Orthorhombic Ca2Zn4SiGe3 from first principles

Ca2Zn4SiGe3 was derived from CaZn2Si2 (I4/mmm) by replacing 75% of the Si by Ge in an ordered pattern.

We optimised the atoms and lattice with plane-wave r2SCAN, keeping the symmetry. For comparison we relaxed it with PBEsol and the machine-learned potential PET-MAD-S 1.6.

Computing times, on virtual CPUs of a shared AMD EPYC server
Method | k-points | One run
r2SCAN | 7×7×6 | 2.2 min on 1 CPU
PBEsol | 7×7×6 | 84 s on 1 CPU
PET-MAD-S 1.6 | n/a | 1 s on 1 CPU
One run is the wall time to compute the 10-atom cell from scratch, at fixed geometry with those k-points, plus any analysis of its bands, orbitals and charges, which differs between methods.

A machine-learned potential finds that this structure, once disturbed, distorts and gains at least 9 meV per atom. The density of states is a broadened average over interpolated bands, and can be 20% or more from the value at the Fermi level itself.

Method | Formation energy (eV/atom) | Volume per atom (Å³) | Density of states within 0.4 eV of E_F (states/eV per atom)
r2SCAN | −0.359 | 18.82 | 0.23
PBEsol | −0.340 | 18.49 | 0.28
PET-MAD-S 1.6 | −0.370 | 18.89 | n/a

It has no band gap in r2SCAN.

At 0 K, r2SCAN finds it unstable, with imaginary vibration at the zone centre (down to 56i cm⁻¹).

{"space_group": "Amm2 (No. 38)", "abc_angstrom": [6.01, 5.998, 10.444], "angles": [90, 90, 90], "sites": [["Ge", "2a", 0, 0, 0.6171], ["Ge", "2b", 0.5, 0, 0.1137], ["Si", "2b", 0.5, 0, 0.8827], ["Ge", "2a", 0, 0, 0.3804], ["Ca", "2a", 0, 0, 0.0026], ["Ca", "2b", 0.5, 0, 0.4983], ["Zn", "8f", 0.2551, 0.2551, 0.2513]]}